Trigonal AgCoGaF6 from first principles

The starting structure is that of LiMnGaF6 (P321), with Mn replaced by Co, and Li replaced by Ag.

Method
VASP relaxed the atoms and the lattice in PBE+U, with PBE PAW potentials (F, Co, Ga_d, Ag), a 520 eV cutoff, Gaussian smearing of 0.05 eV, U = 3.32 eV on Co d and 3×3×5 k-points along the computed cell's own vectors. r2SCAN was run once at that geometry, with no U, from the same starting spins. The spins are collinear and spin–orbit coupling is left out, so no moment has an orbital part. An atom's moment is the part within a sphere round it, so the atoms' moments needn't add up to the cell's. In a test, such moments on V to Ni lay typically 0.2 to 0.4 μB from measured ordered moments. In a test, a search of spin orders like the one below ended with antiparallel spins for three in four known antiferromagnets, and with parallel ones for seven in eight ferromagnets.

Computing times, on virtual CPUs of a shared Intel Xeon server
Method | k-points | Work | Runs | Total CPU time
PBE+U (VASP) | 3×3×5 | 1 cell of 27 atoms, relaxed | 3 | 4.5 h
r2SCAN (VASP) | 3×3×5 | 1 cell of 27 atoms, fixed geometry | 1 | 3 h
A total includes any relaxation, mostly from another method's geometry, and further runs for band edges, spin states, other properties or references, whose cells and meshes can differ.

The PBE+U formation energy is against the pure elements, each relaxed by the same method but with no U on Co. It includes the fitted corrections of Wang et al. (2021) that the Materials Project uses: −0.462 eV for each F and −1.638 eV for each Co. In a test on known compounds, such values lay typically 0.05 eV per atom from measured enthalpies, and over 0.18 in one case of ten. It doesn't show whether the crystal is stable against other compounds.

Structure
The crystal is trigonal, P321 (No. 150), with a = 9.197 Å, c = 4.927 Å. These and the sites are of the conventional cell, and the computed one has 27 atoms.

Element | Site | Position | Spin moment in PBE+U (μB) | Spin moment in r2SCAN (μB)
F | 6g | 0.2005, 0.1330, 0.2155 | 0.02 | 0.03
F | 6g | 0.5736, 0.1373, 0.2543 | 0.02 | 0.03
F | 6g | 0.2711, 0.4737, 0.2723 | 0.02 | 0.02
Co | 3e | 0, 0.6412, 0 | 2.81 | 2.78
Ga | 1a | 0, 0, 0 | 0.00 | 0.00
Ga | 2d | 2/3, 1/3, 0.4937 | 0.02 | 0.02
Ag | 3f | 0, 0.3012, 1/2 | 0.01 | 0.01

Results
Property | Method and value
Net spin moment of the 27-atom cell | PBE+U gives 9.00 μB, r2SCAN gives 9.00 μB
Formation energy | PBE+U gives −2.323 eV/atom
Volume | PBE+U gives 13.37 Å³ per atom

In PBE+U the state given has parallel spins, and a gap at the computed k-points. Its spins started with sizes of 4 μB on Co. The crystal was first relaxed from a start with parallel spins, and one other pattern of signs was then tried at that geometry. The first state is the one given. The other had antiparallel spins that don't cancel, with a net moment of 3.00 μB for this cell, and lay within 1 meV per atom of Co of it, above or below. So small a difference leaves the true order open. The relaxation kept the symmetry of the atoms and their starting spins. Any distortions of under 0.02 Å were then averaged out.